PbBi2Te2Se2 (P2/m)

This crystal was built from PbBi2Te4 (R-3m) by replacing 50% of the Te by Se in an ordered pattern.

How was it computed?
The geometry is from r2SCAN+rVV10 (VASP, 450 eV cutoff) under symmetry constraints. Single-point runs followed with the hybrid HSE06 (PySCF).

Computing times, on virtual CPUs of a shared Intel Xeon server
Method | k-points | One run
r2SCAN+rVV10 (VASP) | 6×3×2 | not given
r2SCAN (VASP) | 6×3×2 | not given
mBEEF (VASP) | 6×3×2 | not given
Hartree-Fock (VASP) | 3×2×1 | not given
HSE06 (PySCF) | 3×2×1 | 44 min on 1 CPU
One run is the wall time to compute the 14-atom cell from scratch, at fixed geometry with those k-points, plus any analysis of its bands, orbitals and charges, which differs between methods.

The HSE06 k-mesh misses a band edge, which was reached by a step of 0.20 eV along the r2SCAN+rVV10 bands. Spin-orbit coupling is left out of the properties listed below, though the crystal holds Bi, Pb and Te.

Where are the atoms?
The crystal is monoclinic (P2/m). Its primitive cell in extended XYZ format, in Å:
14
Lattice="-2.1634 -3.7471 0 -6.4472 3.7223 0.0919 2.2917 -1.3231 -13.9918" pbc="T T T"
Te -4.09 2.362 -8.184
Te -0.065 0.038 -5.716
Te -4.327 2.498 -1.875
Te 0.171 -0.099 -12.025
Se -2.036 -1.322 -8.657
Se -4.283 -0.025 -5.243
Se -2.151 -1.256 -1.868
Se -4.168 -0.091 -12.032
Pb 0 0 0
Pb -4.305 -0.012 0.046
Bi 0.15 -2.585 -9.978
Bi -2.03 1.172 -10.134
Bi -6.469 1.237 -3.921
Bi -2.126 1.227 -3.765

What is known of its stability?
Its r2SCAN+rVV10 energy of mixing from PbBi2Te4 and PbBi2Se4 in the R-3m structure is +24 meV/atom.

What does the calculation predict?
Property | r2SCAN+rVV10 | HSE06
Band gap (eV) | 0.54 | 0.80
Formation energy (eV/atom) | −0.392 | n/a
Volume per atom (Å³) | 32.12 | n/a
Harmonic-mean electron mass (m_e) | 0.247 | n/a

In r2SCAN+rVV10 the valence edge is mainly Te p and Se p. Hartree-Fock typically makes a semiconductor's gap 5.9 eV too wide. Hartree-Fock in the program VASP disagrees on the band gap, giving 5.10 eV. The tight-binding model GFN1-xTB disagrees on the volume per atom, giving 27.92 Å³.